Computed properties of Na8IrPtO8 (P4/m)

Na8IrPtO8 was built from Na4IrO4 (I4/m) by replacing 50% of the Ir by Pt in an ordered pattern.

Method
The geometry is from PBEsol (VASP, 520 eV cutoff) under symmetry constraints. Values from the machine-learned potential SevenNet-0 follow a separate relaxation.

Computing times, on virtual CPUs of a shared server
Method | k-points | One run
PBEsol (VASP) | 7×4×4 | 2.5 min on 8 CPUs
r2SCAN (VASP) | 7×4×4 | 5.3 min on 6 CPUs
SevenNet-0 | n/a | under 1 s on 1 CPU
One run is the wall time to compute the 18-atom cell from scratch, at fixed geometry with those k-points, plus any analysis of its bands, orbitals and charges, which differs between methods.

The density of states is a broadened average over interpolated bands, and can be 20% or more from the value at the Fermi level itself. The orbitals' densities at the program's own Fermi level add up to more than the PBEsol density of states. Two such values in three are over 10% too low, and some by half. A review of the runs doubts the band gap, density of states and formation energy from PBEsol (VASP), r2SCAN (VASP) and PBE (CP2K), as a missing or small moment may come from starting with too little spin, or none.

Structure
The crystal is tetragonal, P4/m (No. 83), with a = 7.117 Å, c = 4.683 Å. Its sites are O 4j (0.411, 0.239, 0), 4k (0.082, 0.253, 1/2); Na 4j (0.091, 0.305, 0), 4k (0.410, 0.201, 1/2); Pt 1c (1/2, 1/2, 0); Ir 1b (0, 0, 1/2).

Properties
Method | Formation energy (eV/atom) | Volume per atom (Å³) | Bulk modulus (GPa) | Density of states within 0.4 eV of E_F (states/eV per atom)
PBEsol | −1.232 | 13.18 | n/a | 0.77
SevenNet-0 | −1.243 | 14.41 | 28 | n/a

It has no band gap in PBEsol, and the states at the Fermi level are mainly O p and Ir d. Local-orbital PBE in the program CP2K has no result, as its relaxation didn't settle in 14 steps.

Stability
At 0 K, SevenNet-0 finds no imaginary vibration in a supercell of 36 atoms. Its PBEsol energy of mixing from Na4IrO4 and Na4PtO4 in the I4/m structure is −8 meV/atom.